Trigonal Pd3Se2 from first principles

The starting structure is a calculated one from the Open Quantum Materials Database.

The geometry is from r2SCAN (our DFT code, 500 eV cutoff) under symmetry constraints. Values from the hybrid HSE06 (our DFT code), PBEsol (our DFT code) and the machine-learned potential MACE-MPA-0 follow a separate relaxation.

Computing times, on virtual CPUs of a shared Intel Xeon server
Method | k-points | One run
r2SCAN (our DFT code) | 8×8×8 | 98 s on 1 CPU
r2SCAN (VASP) | 8×8×8 | not given
PBEsol (our DFT code) | 8×8×8 | 38 s on 1 CPU
MGGAC (VASP) | 8×8×8 | not given
rSCAN (GPAW) | 8×8×8 | not given
HSE06 (our DFT code) | 7×7×7 | 2.1 min on 4 CPUs
HSEsol (our DFT code) | 7×7×7 | 2.1 min on 4 CPUs
MACE-MPA-0 | n/a | under 1 s on 1 CPU
PBEsol+DMFT (w2dynamics) | 10×10×10 | not given
One run is the wall time to compute the 5-atom cell from scratch, at fixed geometry with those k-points, plus any analysis of its bands, orbitals and charges, which differs between methods. DMFT's k-points and times are for primitive cells, which can have fewer atoms, and one run covers its bands and all the iterations of its loop.

HSE06 tends to make a metal's bands too wide and its moments too large, so a GGA is often nearer to measurement. The density of states is a broadened average over interpolated bands, and can be 20% or more from the value at the Fermi level itself.

The crystal is trigonal (R32). Its primitive cell in JSON:
{"lattice_angstrom": [[3.2279, 1.8636, 2.6182], [-3.2279, 1.8636, 2.6182], [0.0, -3.7273, 2.6182]], "species": ["Se", "Se", "Pd", "Pd", "Pd"], "fractional": [[0.2531, 0.2531, 0.2531], [0.7469, 0.7469, 0.7469], [0.2502, 0.7498, 0.0], [0.0, 0.2502, 0.7498], [0.7498, 0.0, 0.2502]]}

At 0 K, r2SCAN finds no imaginary vibration at the zone centre.

Property | Method and value
Formation energy (eV/atom) | r2SCAN gives −0.317, HSE06 gives −0.405, PBEsol gives −0.302, MACE-MPA-0 gives −0.252
Volume per atom (Å³) | r2SCAN gives 18.90, HSE06 gives 18.78, PBEsol gives 18.33, MACE-MPA-0 gives 19.44
Bulk modulus (GPa) | HSE06 gives 94, PBEsol gives 108, MACE-MPA-0 gives 64
Density of states at E_F (states/eV per atom) | r2SCAN gives 0.36, HSE06 gives 0.29, PBEsol gives 0.35
Shear modulus (GPa) | HSE06 gives 34, PBEsol gives 35, MACE-MPA-0 gives 19
Debye temperature from elasticity (K) | HSE06 gives 254, PBEsol gives 256, MACE-MPA-0 gives 190

It has no band gap in r2SCAN, and the states at the Fermi level are mainly Pd d and Se p. It has none in HSE06 or HSEsol either. Dynamical mean-field theory (PBEsol+DMFT in w2dynamics; U = 5.1 eV and J = 0.7 eV on Pd d; a static U of 3 eV on Se p) describes the paramagnet at 600 K. Such results depend on U and J, and some true Mott insulators stay metals. The paramagnet is a Fermi liquid. It has a mass enhancement of 1.1 and no large unscreened d moment.